Computed properties of LaCoP3 (C2/m)

The starting structure is that of LaCoN3 (C2/m), with N replaced by P.

Method
Structure relaxed by PBEsol in the program VASP. Relaxed separately: the machine-learned potential MACE-MPA-0.

Computing times, on virtual CPUs of a shared server
Method | k-points | One run
PBEsol (VASP) | 8×8×3 | 4.9 min on 16 CPUs
MACE-MPA-0 | n/a | under 1 s on 1 CPU
One run is the wall time to compute the 10-atom cell from scratch, at fixed geometry with those k-points, plus any analysis of its bands, orbitals and charges, which differs between methods.

A machine-learned potential finds that this structure, once disturbed, distorts and gains at least 71 meV per atom. The density of states is a broadened average over interpolated bands, and can be 20% or more from the value at the Fermi level itself. The formation energy's elemental references include orthorhombic P. The spins were started parallel, and another order may lie lower.

Structure
The crystal is monoclinic (C2/m). Its primitive cell in extended XYZ format, in Å:
10
Lattice="4.8931 -2.1319 0.0529 4.8931 2.1319 0.0529 -1.4966 0 9.7305" pbc="T T T"
P 3.146 0 0.123
P 5.143 0 9.714
P 4.908 0 3.35
P 2.141 0 4.744
P 3.382 0 6.486
P 6.148 0 5.092
Co 4.927 0 1.256
Co 3.363 0 8.58
La 7.935 0 2.634
La 0.355 0 7.202

Properties
Method | Formation energy (eV/atom) | Spin moment per atom (μB) | Volume per atom (Å³) | Density of states at E_F (states/eV per atom)
PBEsol | −0.527 | 0.11 | 20.33 | 0.61
MACE-MPA-0 | −0.523 | n/a | 21.11 | n/a

It has no band gap in PBEsol, and the states at the Fermi level are mainly Co d and P p.

Stability
At 0 K, MACE-MPA-0 finds it unstable against strain.